Relaxed structures: SnGe4

In SnGe4, one Sn atom in 6 was replaced by Al, In or Sb. All runs used one cell of 30 atoms, in which the atoms and the lattice relaxed.

SnGe4 (C2/m), relaxed in PBEsol:
{"group": "C2/m", "cell": {"a": 7.139, "b": 4.122, "c": 17.262, "beta": 97.94}, "sites": [["Ge", "4i", 0.0241, 0.5, 0.5722], ["Ge", "4i", 0.0793, 0, 0.2382], ["Ge", "4i", 0.1275, 0, 0.3825], ["Ge", "4i", 0.2309, 0.5, 0.1932], ["Sn", "4i", 0.1797, 0.5, 0.0389]]}

Al substituting for Sn in SnGe4 (C2/m), 1 in 6, relaxed in r2SCAN:
30
Lattice="-6.1368 -3.5435 -0.0001 -6.1364 3.5429 -0.0002 2.0452 -1.1808 -17.0832" pbc="T T T"
Sn -8.181 -0.173 -16.451
Sn -3.941 0.085 -16.451
Sn -0.15 0.087 -16.452
Ge -8.182 0 -13.823
Ge -4.091 0 -13.823
Ge 0 0 -13.823
Ge -6.139 -1.183 -13.023
Ge -2.045 -1.179 -13.023
Ge -4.089 2.361 -13.024
Ge -6.134 -1.18 -10.559
Ge -2.046 -1.185 -10.559
Ge -4.094 2.364 -10.559
Ge -4.091 -2.362 -9.767
Ge -6.137 1.181 -9.767
Ge -2.046 1.181 -9.774
Ge -4.092 -2.363 -7.305
Ge -6.137 1.181 -7.305
Ge -2.046 1.181 -7.31
Ge -8.181 0 -6.517
Ge -4.091 -0.001 -6.517
Ge -0.002 0.001 -6.517
Ge -8.193 -0.006 -4.053
Ge -4.091 0.012 -4.053
Ge 0.009 -0.005 -4.053
Ge -6.137 -1.181 -3.261
Ge -2.046 -1.181 -3.261
Ge -4.092 2.362 -3.227
Al -4.091 2.362 -0.762
Sn -6.136 -1.182 -0.617
Sn -2.045 -1.181 -0.617

Al substituting for Sn in SnGe4 (C2/m), 1 in 6, relaxed in PBEsol:
30
Lattice="-6.1266 -3.5396 0.0009 -6.1245 3.536 0.0018 2.0453 -1.1808 -17.0821" pbc="T T T"
Sn -8.164 -0.194 -16.44
Sn -3.916 0.091 -16.441
Sn -0.161 0.093 -16.441
Ge -8.166 -0.003 -13.815
Ge -4.083 -0.003 -13.816
Ge 0.002 -0.001 -13.817
Ge -6.127 -1.184 -13.02
Ge -2.04 -1.177 -13.021
Ge -4.077 2.354 -13.021
Ge -6.12 -1.18 -10.555
Ge -2.041 -1.185 -10.555
Ge -4.085 2.359 -10.557
Ge -4.082 -2.362 -9.765
Ge -6.122 1.177 -9.764
Ge -2.04 1.178 -9.774
Ge -4.082 -2.362 -7.302
Ge -6.122 1.177 -7.301
Ge -2.041 1.178 -7.309
Ge -8.162 -0.003 -6.516
Ge -4.08 -0.005 -6.516
Ge -0.001 0.001 -6.518
Ge -8.17 -0.007 -4.051
Ge -4.081 0.004 -4.052
Ge 0.007 -0.004 -4.053
Ge -6.122 -1.183 -3.254
Ge -2.039 -1.182 -3.255
Ge -4.081 2.356 -3.253
Al -4.085 2.358 -0.793
Sn -6.127 -1.18 -0.611
Sn -2.043 -1.179 -0.612

In substituting for Sn in SnGe4 (C2/m), 1 in 6, relaxed in r2SCAN:
30
Lattice="-6.156 -3.5561 0.0004 -6.1543 3.5532 0.0008 2.0531 -1.1853 -17.1962" pbc="T T T"
Sn -8.205 -0.096 -16.505
Sn -4.021 0.044 -16.506
Sn -0.079 0.045 -16.511
Ge -8.205 0.006 -13.872
Ge -4.109 -0.006 -13.873
Ge 0.007 -0.004 -13.877
Ge -6.16 -1.191 -13.08
Ge -2.05 -1.179 -13.08
Ge -4.096 2.365 -13.086
Ge -6.155 -1.187 -10.612
Ge -2.051 -1.185 -10.612
Ge -4.102 2.368 -10.621
Ge -4.103 -2.375 -9.831
Ge -6.151 1.185 -9.83
Ge -2.054 1.186 -9.829
Ge -4.103 -2.378 -7.366
Ge -6.149 1.186 -7.365
Ge -2.057 1.187 -7.364
Ge -8.195 0.004 -6.58
Ge -4.103 -0.014 -6.58
Ge -0.009 0.005 -6.581
Ge -8.201 0.001 -4.113
Ge -4.103 -0.008 -4.113
Ge -0.004 0.003 -4.114
Ge -4.102 2.368 -3.38
Ge -6.154 -1.187 -3.292
Ge -2.051 -1.186 -3.292
In -4.106 2.37 -0.81
Sn -6.155 -1.185 -0.627
Sn -2.053 -1.187 -0.627

In substituting for Sn in SnGe4 (C2/m), 1 in 6, relaxed in PBEsol:
30
Lattice="-6.1407 -3.5524 0.002 -6.1345 3.5418 0.0039 2.0531 -1.1854 -17.2092" pbc="T T T"
Sn -8.167 -0.125 -16.504
Sn -3.982 0.041 -16.506
Sn -0.094 0.054 -16.508
Ge -8.179 -0.001 -13.873
Ge -4.095 -0.011 -13.875
Ge 0.008 -0.005 -13.877
Ge -6.14 -1.195 -13.081
Ge -2.042 -1.18 -13.083
Ge -4.078 2.354 -13.091
Ge -6.136 -1.189 -10.613
Ge -2.044 -1.186 -10.615
Ge -4.088 2.36 -10.626
Ge -4.089 -2.375 -9.835
Ge -6.128 1.177 -9.833
Ge -2.045 1.181 -9.835
Ge -4.09 -2.379 -7.369
Ge -6.126 1.179 -7.367
Ge -2.049 1.183 -7.369
Ge -8.166 -0.003 -6.583
Ge -4.086 -0.021 -6.585
Ge -0.007 0.004 -6.588
Ge -8.168 -0.002 -4.115
Ge -4.089 -0.019 -4.117
Ge -0.009 0.005 -4.122
Ge -4.085 2.359 -3.412
Ge -6.134 -1.191 -3.287
Ge -2.041 -1.187 -3.289
In -4.097 2.366 -0.85
Sn -6.14 -1.193 -0.624
Sn -2.043 -1.18 -0.626

Sb substituting for Sn in SnGe4 (C2/m), 1 in 6, relaxed in r2SCAN:
30
Lattice="-6.2156 -3.5823 -0.0022 -6.221 3.5917 -0.0045 2.0641 -1.1917 -17.1171" pbc="T T T"
Sn -8.302 0.045 -16.463
Sn -4.185 -0.007 -16.46
Sn 0.018 -0.01 -16.455
Ge -8.296 -0.003 -13.808
Ge -4.14 0.011 -13.805
Ge -0.015 0.009 -13.801
Ge -6.22 -1.184 -13.042
Ge -2.079 -1.195 -13.04
Ge -4.159 2.401 -13.042
Ge -6.221 -1.188 -10.57
Ge -2.076 -1.193 -10.568
Ge -4.152 2.397 -10.57
Ge -4.149 -2.385 -9.797
Ge -6.224 1.204 -9.799
Ge -2.079 1.2 -9.801
Ge -4.148 -2.385 -7.323
Ge -6.225 1.202 -7.326
Ge -2.076 1.199 -7.326
Ge -8.3 0.008 -6.557
Ge -4.151 0.01 -6.554
Ge -0.003 0.002 -6.552
Ge -8.282 0.012 -4.085
Ge -4.146 -0.008 -4.082
Ge -0.015 0.009 -4.081
Ge -6.221 -1.188 -3.311
Ge -2.076 -1.192 -3.309
Ge -4.153 2.398 -3.349
Sn -6.218 -1.192 -0.665
Sn -2.072 -1.193 -0.663
Sb -4.145 2.393 -0.639

Sb substituting for Sn in SnGe4 (C2/m), 1 in 6, relaxed in PBEsol:
30
Lattice="-6.1962 -3.5688 -0.0049 -6.2036 3.5817 -0.0097 2.0475 -1.1821 -17.1285" pbc="T T T"
Sn -4.188 -0.002 -16.465
Sn 0.012 -0.007 -16.453
Sn -8.289 0.059 -16.47
Ge -8.277 0.003 -13.818
Ge -4.133 0.016 -13.813
Ge -0.019 0.011 -13.804
Ge -6.206 -1.174 -13.052
Ge -4.155 2.399 -13.05
Ge -2.079 -1.189 -13.047
Ge -6.207 -1.18 -10.58
Ge -2.075 -1.185 -10.575
Ge -4.145 2.393 -10.579
Ge -4.142 -2.373 -9.805
Ge -6.212 1.205 -9.81
Ge -2.079 1.2 -9.809
Ge -4.14 -2.372 -7.332
Ge -6.212 1.203 -7.337
Ge -2.075 1.198 -7.335
Ge -8.282 0.013 -6.569
Ge -4.145 0.016 -6.564
Ge -0.009 0.005 -6.56
Ge -8.265 0.016 -4.097
Ge -4.139 -0.001 -4.092
Ge -0.018 0.011 -4.09
Ge -4.149 2.395 -3.351
Ge -6.208 -1.18 -3.327
Ge -2.075 -1.185 -3.322
Sn -6.199 -1.188 -0.686
Sn -2.063 -1.188 -0.681
Sb -4.13 2.385 -0.648
